Relaxed structures from a DFT study of Ge on Zr's site in HfZrO4 (Cmmm)

They can include metastable forms and reference structures, such as a clean host or a free molecule. Learned potentials proposed many of the starting structures, and made any amorphous part.

A periodic cell (GeHf12O48Zr11, charge -1, net moment 1 μB), relaxed in DD-RSH-CAM:
72
Lattice="6.855 -6.8707 0 -6.855 -6.8707 0 0 0 -9.7154" pbc="T T T"
Hf -3.425 -10.263 -9.698
Hf -6.812 -6.867 -9.706
O -4.745 -6.867 -9.692
O -2.104 -6.867 -9.696
Hf -0.04 -6.867 -9.708
Hf -3.424 -3.47 -9.698
O -0.007 -12.405 -8.096
Zr 0.003 -10.302 -8.096
O -3.425 -8.962 -8.096
O 3.43 -8.982 -8.096
O 0.012 -8.2 -8.096
Ge -3.425 -6.869 -8.096
Zr 3.43 -6.866 -8.097
O 0.012 -5.534 -8.096
O -3.425 -4.77 -8.097
O 3.43 -4.751 -8.096
Zr 0.003 -3.431 -8.096
O -0.007 -1.329 -8.096
Hf -3.425 -10.263 -6.494
O -1.324 -10.299 -6.476
O 1.328 -10.306 -6.474
Hf -6.81 -6.867 -6.485
O -4.746 -6.867 -6.498
O -2.104 -6.867 -6.5
Hf -0.038 -6.867 -6.486
O 2.095 -6.867 -6.478
O 4.765 -6.867 -6.478
Hf -3.425 -3.471 -6.495
O -1.323 -3.435 -6.476
O 1.328 -3.428 -6.475
O 0.005 -12.408 -4.859
Zr 0.001 -10.302 -4.86
O -3.423 -8.979 -4.851
O 3.43 -8.978 -4.864
O -0.002 -8.197 -4.859
Zr -3.424 -6.867 -4.901
Zr 3.431 -6.867 -4.866
O -0.003 -5.537 -4.859
O -3.423 -4.755 -4.851
O 3.43 -4.756 -4.865
Zr 0.001 -3.431 -4.859
O 0.004 -1.326 -4.858
O -1.325 -10.308 -3.238
O 1.331 -10.297 -3.24
Hf 3.43 -10.291 -3.239
Hf -6.833 -6.867 -3.239
O -4.755 -6.867 -3.24
O -2.094 -6.867 -3.237
Hf -0.016 -6.867 -3.239
O 2.098 -6.867 -3.239
O 4.762 -6.867 -3.238
O -1.325 -3.426 -3.238
O 1.33 -3.437 -3.24
Hf 3.43 -3.442 -3.239
O 0.008 -12.408 -1.618
Zr 0.004 -10.302 -1.618
O -3.427 -8.979 -1.626
O 3.429 -8.978 -1.613
O 0.001 -8.196 -1.619
Zr -3.426 -6.867 -1.577
Zr 3.429 -6.867 -1.611
O 0 -5.537 -1.619
O -3.427 -4.755 -1.626
O 3.43 -4.755 -1.613
Zr 0.004 -3.431 -1.618
O 0.007 -1.326 -1.619
O -1.323 -10.298 -0.003
O 1.328 -10.305 -0.002
O 2.095 -6.867 0.001
O 4.765 -6.867 0
O -1.323 -3.435 -0.003
O 1.328 -3.428 -0.002

A periodic cell (GeHf12O48Zr11, charge -2), relaxed in DD-RSH-CAM:
72
Lattice="6.855 -6.8707 0 -6.855 -6.8707 0 0 0 -9.7154" pbc="T T T"
Hf -3.427 -3.45 -9.71
Hf 3.428 -3.446 -9.701
O 0.003 -12.421 -8.1
Zr -0.002 -10.316 -8.1
O -3.431 -9.129 -8.097
O 3.43 -8.965 -8.1
O -0.006 -8.212 -8.1
Zr 3.43 -6.887 -8.1
Ge -3.435 -6.84 -8.083
O -0.001 -5.551 -8.1
O 3.43 -4.818 -8.1
O -3.432 -4.663 -8.096
Zr 0.003 -3.445 -8.1
O 0.008 -1.341 -8.1
O -1.32 -10.326 -6.476
O 1.323 -10.311 -6.479
Hf -6.834 -6.88 -6.473
Hf -0.017 -6.88 -6.474
O 2.106 -6.885 -6.476
O 4.755 -6.885 -6.476
O 1.322 -3.457 -6.476
Hf -3.427 -3.447 -6.487
O -1.321 -3.443 -6.479
Hf 3.428 -3.449 -6.497
O -4.827 -6.865 -6.325
O -2.018 -6.866 -6.307
Zr 0.001 -10.317 -4.859
O -3.427 -9.017 -4.862
O 0.045 -8.222 -4.852
Zr -3.425 -6.884 -4.879
Zr 3.429 -6.881 -4.86
O -3.427 -4.748 -4.856
Zr 0.001 -3.448 -4.859
O -0.038 -1.35 -4.853
O -0.045 -12.413 -4.849
O 3.429 -8.979 -4.849
O 0.052 -5.542 -4.848
O 3.429 -4.789 -4.843
O -1.327 -10.295 -3.242
O 1.329 -10.335 -3.243
Hf -6.84 -6.884 -3.242
O -4.784 -6.882 -3.244
O -2.069 -6.882 -3.243
Hf -0.011 -6.884 -3.242
O 2.103 -6.888 -3.243
O 4.757 -6.888 -3.243
O -1.327 -3.464 -3.242
Hf 3.429 -3.452 -3.24
Hf -3.427 -3.441 -3.241
O 1.329 -3.424 -3.243
O -0.047 -12.413 -1.637
Zr 0.002 -10.317 -1.625
O -3.429 -9.017 -1.621
O 3.429 -8.98 -1.632
O 0.05 -8.223 -1.635
Zr -3.426 -6.884 -1.597
Zr 3.429 -6.881 -1.624
O 0.057 -5.541 -1.639
O 3.429 -4.789 -1.639
O -3.429 -4.747 -1.628
Zr 0.002 -3.448 -1.625
O -0.041 -1.351 -1.633
O -4.835 -6.866 -0.168
O -2.008 -6.867 -0.19
O -1.32 -10.324 -0.008
O 1.323 -10.313 -0.004
Hf -6.834 -6.88 -0.012
Hf -0.016 -6.88 -0.012
O 2.108 -6.885 -0.008
O 4.753 -6.885 -0.009
O 1.322 -3.455 -0.007
O -1.322 -3.444 -0.005

A periodic cell (GeHf12O48Zr11, charge +1, net moment 1 μB), relaxed in DD-RSH-CAM:
72
Lattice="6.855 -6.8707 0 -6.855 -6.8707 0 0 0 -9.7154" pbc="T T T"
O -1.353 -10.277 -9.7
Hf -6.813 -6.86 -9.693
Hf -0.037 -6.86 -9.693
O 1.357 -3.406 -9.7
O -4.68 -6.841 -9.533
O -2.172 -6.841 -9.532
O -0.023 -12.396 -8.096
Zr 0.009 -10.297 -8.096
O 3.43 -9.017 -8.096
O -3.426 -8.784 -8.096
O 0.02 -8.193 -8.096
Zr 3.43 -6.902 -8.096
Ge -3.426 -6.676 -8.097
O 0.027 -5.525 -8.096
O -3.425 -4.824 -8.096
O 3.429 -4.732 -8.096
Zr -0.005 -3.426 -8.096
O -0.016 -1.323 -8.096
O -4.679 -6.841 -6.662
O -2.171 -6.841 -6.661
O -1.353 -10.276 -6.492
O 1.329 -10.307 -6.473
Hf -6.814 -6.86 -6.499
Hf -0.038 -6.86 -6.499
O 2.096 -6.869 -6.476
O 4.763 -6.87 -6.476
Hf -3.426 -3.464 -6.472
O -1.325 -3.436 -6.473
O 1.357 -3.406 -6.492
Hf 3.43 -3.54 -6.406
O 0.037 -12.407 -4.869
Zr 0.001 -10.291 -4.859
O -3.426 -8.988 -4.874
O 3.43 -9.01 -4.86
O -0.051 -8.182 -4.871
Zr -3.426 -6.888 -4.9
Zr 3.429 -6.926 -4.86
O -0.033 -5.536 -4.869
O -3.426 -4.792 -4.861
Zr 0.004 -3.421 -4.859
O 0.055 -1.311 -4.871
O 3.43 -4.775 -4.839
Hf -3.425 -10.273 -3.239
O -1.332 -10.317 -3.238
O 1.326 -10.284 -3.238
Hf -6.839 -6.859 -3.239
O -4.729 -6.88 -3.239
O -2.122 -6.88 -3.239
Hf -0.012 -6.859 -3.238
O 2.093 -6.893 -3.239
O 4.766 -6.894 -3.238
Hf -3.426 -3.468 -3.239
O -1.322 -3.413 -3.238
O 1.336 -3.446 -3.238
O 0.037 -12.407 -1.608
Zr 0.001 -10.292 -1.618
O -3.425 -8.988 -1.603
O 3.43 -9.01 -1.617
O -0.051 -8.182 -1.606
Zr -3.425 -6.887 -1.577
Zr 3.43 -6.926 -1.617
O -0.033 -5.536 -1.608
O -3.425 -4.792 -1.616
O 3.429 -4.775 -1.638
Zr 0.003 -3.421 -1.618
O 0.055 -1.311 -1.606
Hf 3.429 -3.54 -0.071
O 1.329 -10.307 -0.004
O 2.096 -6.869 -0.001
O 4.763 -6.869 -0.001
Hf -3.425 -3.464 -0.005
O -1.325 -3.436 -0.004

A periodic cell (GeHf12O48Zr11, charge +1, net moment 1 μB), relaxed in HSE06:
72
Lattice="6.855 -6.8707 0 -6.855 -6.8707 0 0 0 -9.7154" pbc="T T T"
O 1.357 -10.333 -9.701
Hf -6.814 -6.878 -9.7
Hf -0.036 -6.878 -9.7
O -1.352 -3.462 -9.701
O -4.687 -6.892 -9.539
O -2.164 -6.892 -9.539
O -0.018 -12.417 -8.098
Zr -0.007 -10.315 -8.098
O 3.43 -9 -8.098
O -3.425 -8.901 -8.098
O 0.027 -8.214 -8.098
Ge -3.425 -7.046 -8.099
Zr 3.43 -6.841 -8.098
O 0.022 -5.546 -8.098
O -3.425 -4.933 -8.098
O 3.43 -4.724 -8.098
Zr 0.011 -3.444 -8.098
O -0.022 -1.343 -8.098
O -4.686 -6.892 -6.657
O -2.163 -6.892 -6.656
Hf -3.425 -10.274 -6.475
O -1.33 -10.303 -6.473
O 1.356 -10.333 -6.494
Hf -6.814 -6.878 -6.496
Hf -0.036 -6.878 -6.497
O 2.089 -6.869 -6.477
O 4.77 -6.869 -6.477
O -1.352 -3.463 -6.495
O 1.334 -3.433 -6.473
Hf 3.43 -10.209 -6.418
O 0.057 -12.424 -4.871
Zr 0.007 -10.316 -4.858
O -3.426 -8.945 -4.862
O -0.037 -8.205 -4.87
Zr -3.425 -6.849 -4.9
Zr 3.43 -6.821 -4.862
O -0.053 -5.553 -4.871
O -3.426 -4.753 -4.874
O 3.43 -4.732 -4.864
Zr -0.003 -3.446 -4.857
O 0.041 -1.335 -4.87
O 3.43 -8.964 -4.844
Hf -3.425 -10.273 -3.24
O -1.329 -10.328 -3.24
O 1.343 -10.294 -3.24
Hf -6.838 -6.881 -3.24
O -4.733 -6.859 -3.24
O -2.118 -6.859 -3.24
Hf -0.013 -6.881 -3.24
O 2.088 -6.845 -3.24
O 4.772 -6.845 -3.24
Hf -3.425 -3.466 -3.24
O 1.333 -3.458 -3.24
O -1.339 -3.423 -3.24
O 0.057 -12.424 -1.609
Zr 0.007 -10.317 -1.623
O 3.43 -8.964 -1.636
O -3.425 -8.945 -1.618
O -0.037 -8.205 -1.61
Zr -3.425 -6.849 -1.583
Zr 3.43 -6.821 -1.619
O -0.053 -5.553 -1.609
O -3.425 -4.753 -1.606
O 3.43 -4.732 -1.616
Zr -0.003 -3.445 -1.623
O 0.041 -1.335 -1.611
Hf 3.43 -10.209 -0.063
Hf -3.425 -10.274 -0.006
O -1.33 -10.304 -0.008
O 2.089 -6.869 -0.003
O 4.77 -6.869 -0.003
O 1.335 -3.433 -0.008
